Relaxed structures: ZnGa2O4

In ZnGa2O4, one Ga atom in 8 was replaced by Pd or Ag. All runs used one cell of 28 atoms, in which the atoms and the lattice relaxed.

ZnGa2O4 (I41/amd), relaxed in r2SCAN (VASP):
{"group": "I4_1/amd", "origin": 2, "cell": {"a": 5.903, "c": 8.347}, "sites": [["Ga", "8c", 0, 0, 0], ["O", "16h", 0, 0.0231, 0.7615], ["Zn", "4b", 0, 0.25, 0.375]]}

Pd substituting for Ga in ZnGa2O4 (I41/amd), 1 in 8, spin-polarized, relaxed in r2SCAN (VASP):
{"group": "P2/m", "cell": {"a": 5.988, "b": 5.939, "c": 8.308, "beta": 90.43}, "sites": [["Ga", "1b", 0, 0.5, 0], ["Ga", "1e", 0.5, 0.5, 0], ["Ga", "1g", 0.5, 0, 0.5], ["Ga", "4o", 0.2556, 0.2523, 0.2495], ["O", "2m", 0.0288, 0, 0.2589], ["O", "2m", 0.4774, 0, 0.2582], ["O", "2n", 0.0264, 0.5, 0.2395], ["O", "2n", 0.48, 0.5, 0.235], ["O", "4o", 0.2486, 0.2739, 0.0105], ["O", "4o", 0.2676, 0.2361, 0.4853], ["Pd", "1c", 0, 0, 0.5], ["Zn", "2m", 0.2513, 0, 0.875], ["Zn", "2n", 0.248, 0.5, 0.6269]]}

Pd substituting for Ga in ZnGa2O4 (I41/amd), 1 in 8, spin-polarized, relaxed in PBEsol (VASP):
{"group": "P2/m", "cell": {"a": 5.968, "b": 5.934, "c": 8.34, "beta": 90.35}, "sites": [["Ga", "1b", 0, 0.5, 0], ["Ga", "1e", 0.5, 0.5, 0], ["Ga", "1g", 0.5, 0, 0.5], ["Ga", "4o", 0.2546, 0.2514, 0.2489], ["O", "2m", 0.0286, 0, 0.2575], ["O", "2m", 0.4784, 0, 0.2588], ["O", "2n", 0.0252, 0.5, 0.2393], ["O", "2n", 0.4796, 0.5, 0.2353], ["O", "4o", 0.2489, 0.2735, 0.0104], ["O", "4o", 0.2649, 0.2348, 0.4857], ["Pd", "1c", 0, 0, 0.5], ["Zn", "2m", 0.2507, 0, 0.875], ["Zn", "2n", 0.2487, 0.5, 0.6273]]}

Ag substituting for Ga in ZnGa2O4 (I41/amd), 1 in 8, spin-polarized, relaxed in r2SCAN (VASP):
{"group": "P2/m", "cell": {"a": 5.97, "b": 5.926, "c": 8.408, "beta": 90.67}, "sites": [["Ag", "1c", 0, 0, 0.5], ["Ga", "1b", 0, 0.5, 0], ["Ga", "1e", 0.5, 0.5, 0], ["Ga", "1g", 0.5, 0, 0.5], ["Ga", "4o", 0.2563, 0.251, 0.2466], ["O", "2m", 0.0354, 0, 0.2443], ["O", "2m", 0.4822, 0, 0.2606], ["O", "2n", 0.0261, 0.5, 0.2379], ["O", "2n", 0.4807, 0.5, 0.2349], ["O", "4o", 0.2509, 0.2752, 0.0104], ["O", "4o", 0.2681, 0.2388, 0.4826], ["Zn", "2m", 0.2502, 0, 0.8769], ["Zn", "2n", 0.2469, 0.5, 0.6282]]}

Ag substituting for Ga in ZnGa2O4 (I41/amd), 1 in 8, spin-polarized, relaxed in PBEsol (VASP):
{"group": "P2/m", "cell": {"a": 5.965, "b": 5.931, "c": 8.409, "beta": 90.57}, "sites": [["Ag", "1c", 0, 0, 0.5], ["Ga", "1b", 0, 0.5, 0], ["Ga", "1e", 0.5, 0.5, 0], ["Ga", "1g", 0.5, 0, 0.5], ["Ga", "4o", 0.2556, 0.2508, 0.2469], ["O", "2m", 0.0343, 0, 0.2447], ["O", "2m", 0.482, 0, 0.2603], ["O", "2n", 0.0251, 0.5, 0.2382], ["O", "2n", 0.4804, 0.5, 0.2349], ["O", "4o", 0.2507, 0.2749, 0.0103], ["O", "4o", 0.2678, 0.2387, 0.4833], ["Zn", "2m", 0.2505, 0, 0.8774], ["Zn", "2n", 0.248, 0.5, 0.6284]]}
